Zr2PtAl3 (P3m1)

This crystal was built from Ti2AgAl3 (P3m1; itself made from Al by substitution) by replacing Ag by Pt, then replacing Ti by Zr.

r2SCAN: meta-GGA DFT (our DFT code), gave the structure
SevenNet-0: machine-learned potential, relaxed for itself
r2SCAN-L: meta-GGA DFT (VASP), relaxed for itself
BLYP: plane-wave DFT (VASP), relaxed for itself

Computing times, on virtual CPUs of a shared Intel Xeon server
Method | k-points | One run
r2SCAN (our DFT code) | 14×14×3 | 1.7 min on 1 CPU
BLYP (VASP) | 14×14×3 | not given
r2SCAN-L (VASP) | 14×14×3 | not given
r2SCAN+SOC (our DFT code) | 14×14×3 | 3.3 min on 1 CPU
SevenNet-0 | n/a | under 1 s on 1 CPU
One run is the wall time to compute the 6-atom cell from scratch, at fixed geometry with those k-points, plus any analysis of its bands, orbitals and charges, which differs between methods.

r2SCAN-L is an orbital-free form of r2SCAN, which takes the density's Laplacian in place of the kinetic energy density. The density of states is a broadened average over interpolated bands, and can be 20% or more from the value at the Fermi level itself.

The crystal is trigonal (P3m1). Its primitive cell in fractional coordinates:
a, b, c = 2.985, 2.985, 14.079 Å; α, β, γ = 90°, 90°, 120°
Al 0 0 0.9734
Al 0 0 0.5336
Al 0.6667 0.3333 0.8137
Zr 0.3333 0.6667 0.1486
Zr 0.6667 0.3333 0.3556
Pt 0.3333 0.6667 0.6751

Property | r2SCAN | SevenNet-0 | r2SCAN-L | BLYP
Formation energy (eV/atom) | −0.289 | −0.404 | −0.265 | −0.326
Volume per atom (Å³) | 18.10 | 18.28 | 18.18 | 19.50
Density of states at E_F (states/eV per atom) | 0.65 | n/a | 0.72 | 0.89
Highest phonon at Γ (cm⁻¹) | 353 | 392 | n/a | n/a

It has no band gap in r2SCAN. RPA@r2SCAN in the program VASP has no result, as it didn't converge within the allowed steps.

At 0 K, r2SCAN finds no imaginary vibration at the zone centre, though PBEsol in our DFT code finds it unstable against strain.